Computed properties of MgNbGa2 (P4/mmm)

This crystal was built from MgZrGa2 (P4/mmm) by replacing Zr by Nb.

How was it computed?
We optimised the atoms and lattice with plane-wave r2SCAN in our DFT code, keeping the symmetry. For comparison we relaxed it with PBEsol (our DFT code).

Computing times, on virtual CPUs of a shared AMD EPYC server
Method | k-points | One run
r2SCAN (our DFT code) | 8×8×9 | 20 s on 1 CPU
PBEsol (our DFT code) | 8×8×9 | 15 s on 1 CPU
TASK (VASP) | 8×8×9 | not given
HSE06 (our DFT code) | 7×7×7 | 39 s on 2 CPUs
PBEsol+DMFT (w2dynamics) | 14×14×14 | not given
One run is the wall time to compute the 4-atom cell from scratch, at fixed geometry with those k-points, plus any analysis of its bands, orbitals and charges, which differs between methods. DMFT's k-points and times are for primitive cells, which can have fewer atoms, and one run covers its bands and all the iterations of its loop.

The plasma energy is the unscreened one, from the bands' slopes on the Fermi surface, which was sampled on a fine grid of its own, and not on the k-mesh. It is not the plasmon's energy, which is shifted by transitions between bands. Among metals that have been measured, Drude fits to optical data mostly come within 10% of such values for simple and noble metals. They are up to about 40% lower for transition metals and their compounds, and lower still for strongly correlated ones. The mean over directions is a root mean square. The resistivity is only the part that phonons cause in a perfect, ordered crystal, by the Boltzmann equation with harmonic phonons and no thermal expansion. In tests, half of 74 compounds measured 1.1 to 2 times r2SCAN's value, or 1.2 to 2.1 times PBEsol's, in part from their defects. A quarter measured more, carbides often several times as much, and a few about a third less than was computed. The mean over directions is the inverse of the mean conductivity, and is near a polycrystal's value.

Where are the atoms?
data_MgNbGa2
_symmetry_space_group_name_H-M 'P4/mmm'
_symmetry_Int_Tables_number 123
_cell_length_a 4.125
_cell_length_b 4.125
_cell_length_c 3.871
_cell_angle_alpha 90
_cell_angle_beta 90
_cell_angle_gamma 90
loop_
_atom_site_label
_atom_site_fract_x
_atom_site_fract_y
_atom_site_fract_z
Mg1 0 0 0
Ga1 0 0.5 0.5
Nb1 0.5 0.5 0

What does the calculation predict?
Property | r2SCAN | PBEsol
Formation energy (eV/atom) | −0.209 | −0.198
Volume per atom (Å³) | 16.47 | 16.24
Resistivity from phonons at 300 K (mean over directions), in μΩ cm | 24.1 | 23.5
Drude plasma energy (mean over directions), in eV | 5.79 | 5.72

It has no band gap in r2SCAN. It has none in HSE06 either. Dynamical mean-field theory (PBEsol+DMFT in w2dynamics; U = 3 eV and J = 0.48 eV on Nb d) describes the paramagnet at 600 K. Such results depend on U and J. The paramagnet is a Fermi liquid. It has a mass enhancement of 1.1 and no large unscreened d moment.

What is known of its stability?
At 0 K, r2SCAN finds no imaginary vibration in a supercell of 108 atoms, though the machine-learned potential MACE-MPA-0 finds it unstable, with imaginary vibration in a supercell of 32 atoms (down to 26i cm⁻¹).